Relaxed structures: MoP

In MoP, one P atom in 18 was replaced by S or As. All runs used one cell of 36 atoms, in which the atoms and the lattice relaxed.

S substituting for P in MoP (P3m1), 1 in 18, relaxed in PBEsol (GPAW):
{"group": "R3m", "cell": {"a": 9.636, "c": 19.021}, "sites": [["Mo", "9b", 0.2218, 0.1109, 0.6114], ["Mo", "9b", 0.2219, 0.111, 0.7775], ["Mo", "9b", 0.222, 0.111, 0.4446], ["Mo", "9b", 0.2221, 0.111, 0.2777], ["Mo", "9b", 0.2222, 0.4444, 0.611], ["Mo", "9b", 0.2222, 0.4444, 0.7778], ["P", "3a", 0, 0, 0.0278], ["P", "3a", 0, 0, 0.1943], ["P", "3a", 0, 0, 0.3611], ["P", "3a", 0, 0, 0.5277], ["P", "3a", 0, 0, 0.8613], ["P", "18c", 0, 0.3332, 0.5278], ["P", "18c", 0.0003, 0.3344, 0.6944], ["S", "3a", 0, 0, 0.6945]]}

As substituting for P in MoP (P3m1), 1 in 18, relaxed in PBEsol (GPAW):
{"group": "R3m", "cell": {"a": 9.649, "c": 19.098}, "sites": [["As", "3a", 0, 0, 0.0278], ["Mo", "9b", 0.2194, 0.4389, 0.6101], ["Mo", "9b", 0.2196, 0.4392, 0.7789], ["Mo", "9b", 0.2217, 0.1108, 0.611], ["Mo", "9b", 0.2221, 0.4441, 0.9445], ["Mo", "9b", 0.2221, 0.4442, 0.1109], ["Mo", "9b", 0.2221, 0.1111, 0.778], ["P", "3a", 0, 0, 0.1939], ["P", "3a", 0, 0, 0.3607], ["P", "3a", 0, 0, 0.5271], ["P", "3a", 0, 0, 0.6948], ["P", "3a", 0, 0, 0.8623], ["P", "18c", 0.0011, 0.334, 0.1944], ["P", "18c", 0.0013, 0.3337, 0.3611]]}
